Relaxed structures: ScMo5

One point defect at a time was put into ScMo5: Sc vacancy; Sc-on-Mo antisite (next to 6 Mo and 2 Sc). The perfect cell has 36 atoms. Its lattice was held, and the atoms relaxed.

ScMo5 (Cmmm), relaxed in PBEsol:
{"group": "Cmmm", "cell": {"a": 4.433, "b": 9.576, "c": 4.47}, "sites": [["Mo", "2c", 0, 0.5, 0.5], ["Mo", "4i", 0, 0.3249, 0], ["Mo", "4j", 0, 0.1718, 0.5], ["Sc", "2a", 0, 0, 0]]}

ScMo5 (Cmmm), relaxed in r2SCAN+SOC:
{"group": "Cmmm", "cell": {"a": 4.461, "b": 9.675, "c": 4.507}, "sites": [["Mo", "2c", 0, 0.5, 0.5], ["Mo", "4i", 0, 0.324, 0], ["Mo", "4j", 0, 0.1724, 0.5], ["Sc", "2a", 0, 0, 0]]}

A neutral Sc vacancy in ScMo5 (Cmmm), 36-atom cell, relaxed in r2SCAN:
{"group": "Immm", "cell": {"a": 9.014, "b": 9.673, "c": 13.38}, "sites": [["Mo", "4f", 0.2487, 0, 0.5], ["Mo", "4g", 0, 0.3206, 0], ["Mo", "4h", 0, 0.1761, 0.5], ["Mo", "8l", 0, 0.1709, 0.1631], ["Mo", "8l", 0, 0.3237, 0.3346], ["Mo", "8m", 0.2489, 0, 0.1664], ["Mo", "8n", 0.2425, 0.1671, 0], ["Mo", "16o", 0.2494, 0.3257, 0.1664], ["Sc", "2b", 0, 0.5, 0.5], ["Sc", "4i", 0, 0, 0.3328], ["Sc", "4j", 0, 0.5, 0.1674]]}

A neutral Sc vacancy in ScMo5 (Cmmm), 36-atom cell, relaxed in PBEsol:
{"group": "Immm", "cell": {"a": 8.94, "b": 9.576, "c": 13.298}, "sites": [["Mo", "4f", 0.249, 0, 0.5], ["Mo", "4g", 0, 0.322, 0], ["Mo", "4h", 0, 0.1755, 0.5], ["Mo", "8l", 0, 0.1701, 0.1632], ["Mo", "8l", 0, 0.3247, 0.3343], ["Mo", "8m", 0.2492, 0, 0.1662], ["Mo", "8n", 0.243, 0.1672, 0], ["Mo", "16o", 0.2494, 0.3264, 0.1664], ["Sc", "2b", 0, 0.5, 0.5], ["Sc", "4i", 0, 0, 0.3327], ["Sc", "4j", 0, 0.5, 0.1671]]}

A neutral Sc vacancy in ScMo5 (Cmmm), 36-atom cell, relaxed in r2SCAN+SOC:
{"group": "Immm", "cell": {"a": 9.014, "b": 9.675, "c": 13.383}, "sites": [["Mo", "4f", 0.2487, 0, 0.5], ["Mo", "4g", 0, 0.3207, 0], ["Mo", "4h", 0, 0.1761, 0.5], ["Mo", "8l", 0, 0.1708, 0.1631], ["Mo", "8l", 0, 0.3237, 0.3346], ["Mo", "8m", 0.2489, 0, 0.1665], ["Mo", "8n", 0.2425, 0.167, 0], ["Mo", "16o", 0.2494, 0.3258, 0.1664], ["Sc", "2b", 0, 0.5, 0.5], ["Sc", "4i", 0, 0, 0.3328], ["Sc", "4j", 0, 0.5, 0.1674]]}

A neutral Sc-on-Mo antisite (next to 6 Mo and 2 Sc) in ScMo5 (Cmmm), 36-atom cell, relaxed in r2SCAN:
{"group": "Imm2", "cell": {"a": 9.014, "b": 13.38, "c": 9.673}, "sites": [["Mo", "2a", 0, 0, 0.0787], ["Mo", "2a", 0, 0, 0.4258], ["Mo", "2a", 0, 0, 0.7522], ["Mo", "2b", 0, 0.5, 0.2532], ["Mo", "2b", 0, 0.5, 0.923], ["Mo", "4c", 0.2407, 0, 0.9217], ["Mo", "4c", 0.2492, 0.5, 0.0732], ["Mo", "4d", 0, 0.1663, 0.578], ["Mo", "4d", 0, 0.1676, 0.2502], ["Mo", "4d", 0, 0.1689, 0.9235], ["Mo", "4d", 0, 0.3281, 0.7538], ["Mo", "4d", 0, 0.3297, 0.4185], ["Mo", "4d", 0, 0.3337, 0.078], ["Mo", "8e", 0.2494, 0.3326, 0.573], ["Mo", "8e", 0.2498, 0.3338, 0.9257], ["Sc", "2b", 0, 0.5, 0.5772], ["Sc", "4c", 0.2453, 0, 0.2517], ["Sc", "8e", 0.2492, 0.3339, 0.2494]]}

A neutral Sc-on-Mo antisite (next to 6 Mo and 2 Sc) in ScMo5 (Cmmm), 36-atom cell, relaxed in PBEsol:
{"group": "Imm2", "cell": {"a": 8.94, "b": 13.298, "c": 9.576}, "sites": [["Mo", "2a", 0, 0, 0.079], ["Mo", "2a", 0, 0, 0.4249], ["Mo", "2a", 0, 0, 0.7521], ["Mo", "2b", 0, 0.5, 0.2528], ["Mo", "2b", 0, 0.5, 0.9226], ["Mo", "4c", 0.2417, 0, 0.9209], ["Mo", "4c", 0.2493, 0.5, 0.0743], ["Mo", "4d", 0, 0.1663, 0.5785], ["Mo", "4d", 0, 0.1674, 0.2501], ["Mo", "4d", 0, 0.1686, 0.9231], ["Mo", "4d", 0, 0.3286, 0.7531], ["Mo", "4d", 0, 0.33, 0.4182], ["Mo", "4d", 0, 0.3338, 0.0787], ["Mo", "8e", 0.2493, 0.3326, 0.574], ["Mo", "8e", 0.2498, 0.3338, 0.925], ["Sc", "2b", 0, 0.5, 0.5773], ["Sc", "4c", 0.2458, 0, 0.2517], ["Sc", "8e", 0.2494, 0.3338, 0.2495]]}

A neutral Sc-on-Mo antisite (next to 6 Mo and 2 Sc) in ScMo5 (Cmmm), 36-atom cell, relaxed in r2SCAN+SOC:
{"group": "Imm2", "cell": {"a": 9.014, "b": 13.383, "c": 9.675}, "sites": [["Mo", "2a", 0, 0, 0.0787], ["Mo", "2a", 0, 0, 0.4258], ["Mo", "2a", 0, 0, 0.7522], ["Mo", "2b", 0, 0.5, 0.2531], ["Mo", "2b", 0, 0.5, 0.923], ["Mo", "4c", 0.2407, 0, 0.9217], ["Mo", "4c", 0.2492, 0.5, 0.0733], ["Mo", "4d", 0, 0.1663, 0.578], ["Mo", "4d", 0, 0.1676, 0.2502], ["Mo", "4d", 0, 0.1689, 0.9235], ["Mo", "4d", 0, 0.3281, 0.7538], ["Mo", "4d", 0, 0.3297, 0.4185], ["Mo", "4d", 0, 0.3337, 0.078], ["Mo", "8e", 0.2494, 0.3326, 0.573], ["Mo", "8e", 0.2498, 0.3338, 0.9257], ["Sc", "2b", 0, 0.5, 0.5773], ["Sc", "4c", 0.2453, 0, 0.2517], ["Sc", "8e", 0.2492, 0.3339, 0.2494]]}
